Relaxed structures: K2CuAuCl6

Biaxial strain was applied to K2CuAuCl6 in the (001) plane. Positive strain is tensile. Indices refer to the conventional cell of the ordered crystal (I4/mmm). The atoms and the rest of the lattice relaxed, so that the only stress is the imposed one.

K2CuAuCl6 (I4/mmm), unstable to distortion according to a learned potential, relaxed in PBEsol (GPAW):
{"group": "I4/mmm", "cell": {"a": 6.937, "c": 10.385}, "sites": [["Au", "2b", 0, 0, 0.5], ["Cl", "4e", 0, 0, 0.2114], ["Cl", "8h", 0.2414, 0.2414, 0.5], ["Cu", "2a", 0, 0, 0], ["K", "4d", 0, 0.5, 0.25]]}

K2CuAuCl6 (I4/mmm), +0.5% biaxial strain in the (001) plane, relaxed in HSE06 (VASP):
{"group": "I4/mmm", "cell": {"a": 7.204, "c": 10.658}, "sites": [["Au", "2b", 0, 0, 0.5], ["Cl", "4e", 0, 0, 0.2025], ["Cl", "8h", 0.2269, 0.2269, 0.5], ["Cu", "2a", 0, 0, 0], ["K", "4d", 0, 0.5, 0.25]]}

K2CuAuCl6 (I4/mmm), +0.5% biaxial strain in the (001) plane, relaxed in PBEsol (GPAW):
{"group": "I4/mmm", "cell": {"a": 6.972, "c": 10.365}, "sites": [["Au", "2b", 0, 0, 0.5], ["Cl", "4e", 0, 0, 0.211], ["Cl", "8h", 0.2404, 0.2404, 0.5], ["Cu", "2a", 0, 0, 0], ["K", "4d", 0, 0.5, 0.25]]}

K2CuAuCl6 (I4/mmm), +0.5% biaxial strain in the (001) plane, relaxed in r2SCAN (VASP):
{"group": "I4/mmm", "cell": {"a": 7.028, "c": 10.496}, "sites": [["Au", "2b", 0, 0, 0.5], ["Cl", "4e", 0, 0, 0.2083], ["Cl", "8h", 0.2373, 0.2373, 0.5], ["Cu", "2a", 0, 0, 0], ["K", "4d", 0, 0.5, 0.25]]}

K2CuAuCl6 (I4/mmm), +1% biaxial strain in the (001) plane, relaxed in HSE06 (VASP):
{"group": "I4/mmm", "cell": {"a": 7.24, "c": 10.65}, "sites": [["Au", "2b", 0, 0, 0.5], ["Cl", "4e", 0, 0, 0.2022], ["Cl", "8h", 0.2259, 0.2259, 0.5], ["Cu", "2a", 0, 0, 0], ["K", "4d", 0, 0.5, 0.25]]}

K2CuAuCl6 (I4/mmm), +1% biaxial strain in the (001) plane, relaxed in PBEsol (GPAW):
{"group": "I4/mmm", "cell": {"a": 7.006, "c": 10.346}, "sites": [["Au", "2b", 0, 0, 0.5], ["Cl", "4e", 0, 0, 0.2107], ["Cl", "8h", 0.2394, 0.2394, 0.5], ["Cu", "2a", 0, 0, 0], ["K", "4d", 0, 0.5, 0.25]]}

K2CuAuCl6 (I4/mmm), +1% biaxial strain in the (001) plane, relaxed in r2SCAN (VASP):
{"group": "I4/mmm", "cell": {"a": 7.063, "c": 10.476}, "sites": [["Au", "2b", 0, 0, 0.5], ["Cl", "4e", 0, 0, 0.208], ["Cl", "8h", 0.2363, 0.2363, 0.5], ["Cu", "2a", 0, 0, 0], ["K", "4d", 0, 0.5, 0.25]]}

K2CuAuCl6 (I4/mmm), +1.5% biaxial strain in the (001) plane, relaxed in HSE06 (VASP):
{"group": "I4/mmm", "cell": {"a": 7.276, "c": 10.635}, "sites": [["Au", "2b", 0, 0, 0.5], ["Cl", "4e", 0, 0, 0.202], ["Cl", "8h", 0.2247, 0.2247, 0.5], ["Cu", "2a", 0, 0, 0], ["K", "4d", 0, 0.5, 0.25]]}

K2CuAuCl6 (I4/mmm), +1.5% biaxial strain in the (001) plane, relaxed in PBEsol (GPAW):
{"group": "I4/mmm", "cell": {"a": 7.041, "c": 10.329}, "sites": [["Au", "2b", 0, 0, 0.5], ["Cl", "4e", 0, 0, 0.2103], ["Cl", "8h", 0.2384, 0.2384, 0.5], ["Cu", "2a", 0, 0, 0], ["K", "4d", 0, 0.5, 0.25]]}

K2CuAuCl6 (I4/mmm), +1.5% biaxial strain in the (001) plane, relaxed in r2SCAN (VASP):
{"group": "I4/mmm", "cell": {"a": 7.098, "c": 10.458}, "sites": [["Au", "2b", 0, 0, 0.5], ["Cl", "4e", 0, 0, 0.2077], ["Cl", "8h", 0.2353, 0.2353, 0.5], ["Cu", "2a", 0, 0, 0], ["K", "4d", 0, 0.5, 0.25]]}

K2CuAuCl6 (I4/mmm), +1.5% biaxial strain in the (001) plane, other dimensions held, relaxed in HSE06 (VASP):
{"group": "I4/mmm", "cell": {"a": 7.276, "c": 10.683}, "sites": [["Au", "2b", 0, 0, 0.5], ["Cl", "4e", 0, 0, 0.2013], ["Cl", "8h", 0.2247, 0.2247, 0.5], ["Cu", "2a", 0, 0, 0], ["K", "4d", 0, 0.5, 0.25]]}

K2CuAuCl6 (I4/mmm), +1.5% biaxial strain in the (001) plane, other dimensions held, relaxed in PBEsol (GPAW):
{"group": "I4/mmm", "cell": {"a": 7.041, "c": 10.38}, "sites": [["Au", "2b", 0, 0, 0.5], ["Cl", "4e", 0, 0, 0.2095], ["Cl", "8h", 0.2383, 0.2383, 0.5], ["Cu", "2a", 0, 0, 0], ["K", "4d", 0, 0.5, 0.25]]}

K2CuAuCl6 (I4/mmm), +1.5% biaxial strain in the (001) plane, other dimensions held, relaxed in r2SCAN (VASP):
{"group": "I4/mmm", "cell": {"a": 7.098, "c": 10.516}, "sites": [["Au", "2b", 0, 0, 0.5], ["Cl", "4e", 0, 0, 0.2069], ["Cl", "8h", 0.2352, 0.2352, 0.5], ["Cu", "2a", 0, 0, 0], ["K", "4d", 0, 0.5, 0.25]]}
